Relaxed structures from a DFT study of Ti on Nb's site in Nb2O5 (C2/c)

They can include metastable forms and reference structures, such as a clean host or a free molecule. Learned potentials proposed many of the starting structures, and made any amorphous part.

A periodic cell (Nb19O50Ti, charge +3), relaxed in DD-RSH-CAM:
70
Lattice="6.3972 -7.3394 0.0298 -7.8231 -2.4465 5.3619 -4.9713 -7.3394 -5.4214" pbc="T T T"
O 1.274 -14.098 -4.4
Nb -0.866 -13.385 -4.099
Nb -3.585 -10.937 -4.064
Ti -3.271 -6.304 -3.665
O -1.702 -14.954 -3.392
O -1.699 -10.063 -3.363
O 2.183 -12.028 -2.831
O -4.21 -9.487 -2.827
O -0.705 -12.476 -2.607
O -7.152 -10.019 -2.603
O -0.712 -7.543 -2.54
O -3.204 -11.825 -2.121
O 3.168 -9.468 -2.008
O -3.232 -7.02 -2.041
Nb -4.075 -13.286 -1.421
Nb -1.375 -10.902 -1.385
Nb -7.842 -8.536 -1.397
O -6.031 -7.891 -1.401
Nb 2.203 -6.086 -1.366
O -5.944 -12.941 -1.275
Nb 2.171 -11.102 -1.338
O 0.399 -10.36 -1.33
Nb -4.302 -8.603 -1.28
Nb -1.326 -6.043 -1.3
O 0.416 -5.404 -1.295
O -8.801 -11.87 -0.733
O -2.416 -9.436 -0.682
O 3.953 -7.004 -0.695
O -2.431 -4.557 -0.702
O -2.596 -14.388 -0.639
O -6.058 -16.284 -0.309
O -4.933 -10.09 -0.183
O 1.492 -7.563 -0.087
O -4.907 -5.149 -0.114
O 1.456 -2.629 -0.111
O -1.522 -11.999 0.027
O -7.868 -14.398 0.056
O -7.823 -9.493 0.069
O -1.453 -7.057 0.131
O -1.49 -2.162 0.096
O -3.97 -7.657 0.646
O -3.993 -12.609 0.662
O -10.255 -10.059 0.695
O 2.473 -5.187 0.724
O -3.933 -2.746 0.686
O -6.735 -11.63 1.321
Nb -4.963 -11.059 1.334
Nb -2.14 -8.608 1.309
O -6.759 -6.709 1.313
Nb -8.536 -6.088 1.293
O -0.367 -4.244 1.344
Nb -2.211 -3.662 1.343
Nb -8.54 -10.991 1.358
O -0.353 -9.195 1.365
Nb 1.446 -8.567 1.364
Nb -4.937 -6.155 1.368
O -3.166 -10.1 1.969
O -9.562 -7.654 1.985
O -3.16 -5.197 2.027
O -5.641 -9.53 2.542
O 0.791 -7.064 2.633
O -5.647 -4.583 2.6
O -8.508 -5.048 2.748
O -2.179 -7.585 2.782
O -4.657 -7.003 3.339
O -4.636 -2.081 3.37
Nb -3.03 -11.046 3.998
Nb -2.767 -6.13 3.988
Nb -5.454 -3.674 4.085
O -1.043 -10.113 4.351

A periodic cell (Nb19O50Ti, charge +2, net moment 1 μB), relaxed in DD-RSH-CAM:
70
Lattice="6.3972 -7.3394 0.0298 -7.8231 -2.4465 5.3619 -4.9713 -7.3394 -5.4214" pbc="T T T"
O 1.204 -13.924 -4.184
Nb -0.992 -13.36 -4.097
Nb -3.611 -10.899 -4.031
Ti -3.156 -6.275 -3.661
O -1.723 -14.97 -3.383
O -1.713 -10.082 -3.367
O 2.273 -12.01 -2.815
O -4.221 -9.458 -2.822
O -0.75 -12.48 -2.594
O -7.158 -10.017 -2.616
O -0.743 -7.566 -2.587
O -3.24 -11.823 -2.11
O 3.18 -9.469 -2.048
O -3.209 -7.027 -1.992
Nb -4.119 -13.287 -1.433
Nb 2.235 -11.034 -1.365
Nb -1.36 -10.889 -1.391
Nb -7.853 -8.557 -1.414
O -6.039 -7.909 -1.383
Nb 2.216 -6.12 -1.393
O -5.982 -12.958 -1.282
O 0.415 -10.373 -1.345
Nb -4.291 -8.569 -1.259
Nb -1.316 -6.074 -1.281
O 0.427 -5.443 -1.311
O -2.609 -14.408 -0.665
O -8.811 -11.886 -0.724
O -2.405 -9.444 -0.699
O 3.961 -6.993 -0.685
O -2.4 -4.567 -0.695
O -4.899 -10.086 -0.157
O 1.501 -7.578 -0.1
O -4.876 -5.151 -0.131
O 1.478 -2.647 -0.106
O -1.513 -11.995 0.025
O -7.951 -14.387 0.076
O -7.834 -9.502 0.061
O -1.466 -2.164 0.077
O -1.418 -7.072 0.158
O -5.923 -15.786 0.283
O -4.005 -12.646 0.621
O -10.28 -10.082 0.646
O -3.935 -7.67 0.652
O 2.389 -5.188 0.734
O -3.931 -2.755 0.668
Nb -8.506 -6.102 1.238
O -6.738 -11.636 1.302
Nb -4.944 -11.094 1.34
Nb -8.547 -11.019 1.301
O -0.347 -9.207 1.337
Nb -2.155 -8.598 1.344
O -6.732 -6.73 1.279
Nb -4.928 -6.119 1.346
Nb -2.204 -3.661 1.323
Nb 1.428 -8.581 1.356
O -0.375 -4.252 1.355
O -3.168 -10.122 1.975
O -9.491 -7.697 1.985
O -3.13 -5.206 2.012
O -5.646 -9.541 2.512
O 0.779 -7.072 2.613
O -5.605 -4.63 2.569
O -8.581 -5.143 2.71
O -2.186 -7.61 2.805
O -4.648 -7.021 3.34
O -4.658 -2.097 3.353
Nb -2.864 -10.981 3.994
O -1.059 -10.404 4.003
Nb -2.854 -6.08 4.025
Nb -5.638 -3.626 4.027

A periodic cell (Nb19O50Ti, charge +1), relaxed in DD-RSH-CAM:
70
Lattice="6.3972 -7.3394 0.0298 -7.8231 -2.4465 5.3619 -4.9713 -7.3394 -5.4214" pbc="T T T"
Ti -3.564 -6.233 -4.173
Nb -0.711 -13.509 -4.088
O 1.068 -14.062 -4.046
Nb -3.505 -11.044 -4.047
O -1.742 -15.012 -3.381
O -1.717 -10.095 -3.376
O -3.535 -4.644 -2.969
O -4.214 -9.559 -2.811
O -0.807 -7.48 -2.693
O -0.755 -12.499 -2.625
O -7.167 -10.036 -2.649
O -3.178 -11.921 -1.987
O 3.148 -9.464 -1.981
O -3.248 -7.059 -1.996
Nb -1.498 -10.985 -1.469
O 0.459 -10.523 -1.484
O -6.061 -12.817 -1.373
Nb -7.838 -8.517 -1.425
Nb -4.249 -8.536 -1.367
O -6.05 -7.928 -1.396
O 0.311 -5.514 -1.367
Nb -4.31 -13.494 -1.26
Nb -1.501 -6.154 -1.323
Nb 2.115 -6.069 -1.311
Nb 2.224 -10.888 -1.132
O -8.852 -11.909 -0.726
O -2.403 -9.481 -0.719
O 3.949 -7.028 -0.653
O -2.429 -14.352 -0.63
O -2.43 -4.591 -0.611
O -4.923 -14.98 -0.195
O -4.905 -5.22 -0.163
O -4.926 -10.03 -0.106
O 1.455 -7.594 -0.077
O 1.475 -2.724 -0.086
O -7.865 -9.53 0.03
O -7.885 -14.417 0.065
O -1.408 -11.88 0.138
O -1.469 -7.111 0.137
O -1.481 -2.215 0.107
O -3.954 -12.524 0.632
O -10.346 -10.126 0.576
O -3.984 -2.797 0.585
O -3.953 -7.693 0.682
O 2.433 -5.225 0.679
Nb -8.584 -10.992 1.239
Nb -8.485 -5.93 1.179
O -6.78 -11.614 1.309
O -6.783 -6.741 1.31
Nb -4.952 -6.16 1.337
Nb -2.093 -3.743 1.349
Nb -4.994 -11.008 1.357
O -0.363 -9.195 1.363
Nb -2.19 -8.623 1.356
Nb 1.39 -8.506 1.435
O -0.331 -4.348 1.391
O -3.168 -10.125 2.026
O -3.166 -5.229 2.001
O -9.999 -7.471 2.156
O -5.647 -9.541 2.596
O 0.757 -7.058 2.602
O -5.633 -4.657 2.565
O -8.591 -5.126 2.746
O -2.194 -7.611 2.802
O -4.672 -2.128 3.33
O -4.683 -7.027 3.364
Nb -2.865 -10.974 4.049
Nb -2.897 -6.101 4.017
Nb -5.658 -3.641 4.026
O -7.467 -3.05 4.03

A periodic cell (Nb19O50Ti, net moment 1 μB), relaxed in DD-RSH-CAM:
70
Lattice="6.3972 -7.3394 0.0298 -7.8231 -2.4465 5.3619 -4.9713 -7.3394 -5.4214" pbc="T T T"
Nb -0.68 -13.507 -4.078
O -5.316 -6.708 -4.052
Nb -3.52 -11.059 -4.038
Ti -3.603 -5.934 -3.949
O -1.722 -15.02 -3.363
O -1.725 -10.098 -3.401
O 2.154 -11.906 -2.792
O -4.216 -9.538 -2.816
O -0.762 -12.472 -2.627
O -7.161 -10.059 -2.635
O -0.743 -7.604 -2.621
O -3.256 -7.005 -2.062
O -3.247 -11.92 -2.036
O 3.172 -9.451 -1.976
O -6.049 -12.839 -1.381
Nb -1.462 -11.018 -1.383
Nb -7.843 -8.542 -1.41
Nb -4.211 -8.519 -1.377
Nb -1.463 -6.09 -1.41
O 0.351 -5.5 -1.364
Nb -4.262 -13.474 -1.311
Nb 2.144 -10.94 -1.292
O 0.346 -10.37 -1.336
O -6.054 -7.973 -1.347
Nb 2.153 -6.083 -1.321
O -2.42 -14.366 -0.696
O -8.837 -11.918 -0.73
O -2.458 -9.47 -0.707
O -2.446 -4.571 -0.701
O 3.962 -7.015 -0.65
O -4.9 -14.909 -0.075
O -4.923 -10.045 -0.121
O 1.485 -7.595 -0.083
O -4.922 -5.153 -0.136
O -7.883 -14.427 0.049
O 1.494 -2.637 -0.047
O -1.467 -11.981 0.09
O -7.98 -9.559 0.071
O -1.487 -7.093 0.057
O -1.466 -2.189 0.105
O -10.363 -10.071 0.628
O -3.953 -7.672 0.648
O -3.925 -12.545 0.666
O 2.42 -5.205 0.674
O -3.95 -2.77 0.668
O -6.702 -11.677 1.343
Nb -8.466 -11.088 1.309
Nb -4.894 -11.014 1.344
O -0.348 -9.187 1.338
Nb -2.143 -8.588 1.298
O -6.753 -6.764 1.303
Nb -8.558 -6.161 1.304
Nb -4.953 -6.166 1.316
O -0.352 -4.3 1.33
Nb -2.16 -3.713 1.319
Nb 1.453 -8.575 1.387
O -3.145 -10.107 1.996
O -9.56 -7.651 1.981
O -3.164 -5.221 1.992
O -5.659 -4.665 2.535
O -5.627 -9.54 2.585
O 0.76 -7.108 2.625
O -2.186 -7.588 2.758
O -8.579 -5.15 2.757
O -4.673 -7.022 3.343
O -4.679 -2.153 3.36
Nb -2.869 -10.988 4.031
O -1.067 -10.394 4.018
Nb -2.882 -6.097 4.004
Nb -5.675 -3.678 3.992

A periodic cell (Nb19O50Ti, charge -1), relaxed in DD-RSH-CAM:
70
Lattice="6.3972 -7.3394 0.0298 -7.8231 -2.4465 5.3619 -4.9713 -7.3394 -5.4214" pbc="T T T"
Nb -0.654 -13.508 -4.077
O -5.294 -6.715 -4.082
Ti -3.499 -6.112 -4.06
Nb -3.523 -11.062 -4.039
O -1.715 -15.009 -3.4
O -1.744 -10.109 -3.389
O 2.21 -11.989 -2.791
O -4.213 -9.553 -2.8
O -0.753 -12.489 -2.62
O -7.151 -10.041 -2.647
O -0.755 -7.592 -2.603
O -3.242 -11.935 -2.021
O 3.149 -9.462 -2.008
O -3.231 -7.023 -2.038
O -6.048 -12.828 -1.379
Nb -1.46 -11.012 -1.382
Nb 2.152 -11 -1.35
O 0.347 -10.407 -1.361
Nb -7.83 -8.53 -1.411
Nb -4.22 -8.517 -1.367
O -6.032 -7.932 -1.387
Nb -1.466 -6.091 -1.393
Nb -4.262 -13.487 -1.31
Nb 2.154 -6.079 -1.306
O 0.351 -5.498 -1.347
O -2.413 -14.349 -0.693
O -8.84 -11.909 -0.729
O -2.444 -9.465 -0.694
O 3.96 -7.015 -0.661
O -2.447 -4.567 -0.696
O -4.889 -14.931 -0.108
O -4.923 -10.025 -0.111
O 1.478 -7.597 -0.089
O -4.925 -5.147 -0.112
O 1.475 -2.706 -0.072
O -7.879 -14.419 0.051
O -1.475 -11.977 0.096
O -7.856 -9.52 0.05
O -1.488 -7.08 0.078
O -1.481 -2.189 0.083
O -10.33 -10.111 0.616
O -3.955 -12.542 0.674
O -3.96 -7.652 0.672
O 2.437 -5.219 0.687
O -3.955 -2.768 0.67
O -6.774 -11.61 1.298
Nb -8.61 -11.015 1.283
Nb -4.981 -11.031 1.339
O -0.357 -9.175 1.343
Nb -2.165 -8.593 1.314
O -6.758 -6.735 1.327
Nb -8.578 -6.162 1.298
O -0.365 -4.299 1.336
Nb -2.165 -3.7 1.313
Nb 1.455 -8.589 1.377
Nb -4.964 -6.132 1.357
O -3.158 -10.1 2.002
O -9.54 -7.662 1.973
O -3.159 -5.212 2.001
O -5.632 -9.534 2.596
O 0.764 -7.103 2.617
O -5.629 -4.642 2.611
O -2.191 -7.583 2.772
O -8.592 -5.148 2.755
O -4.668 -7.019 3.363
O -4.657 -2.125 3.358
Nb -2.881 -10.987 4.005
O -1.081 -10.389 4.029
Nb -2.877 -6.083 4.016
Nb -5.673 -3.617 4.072
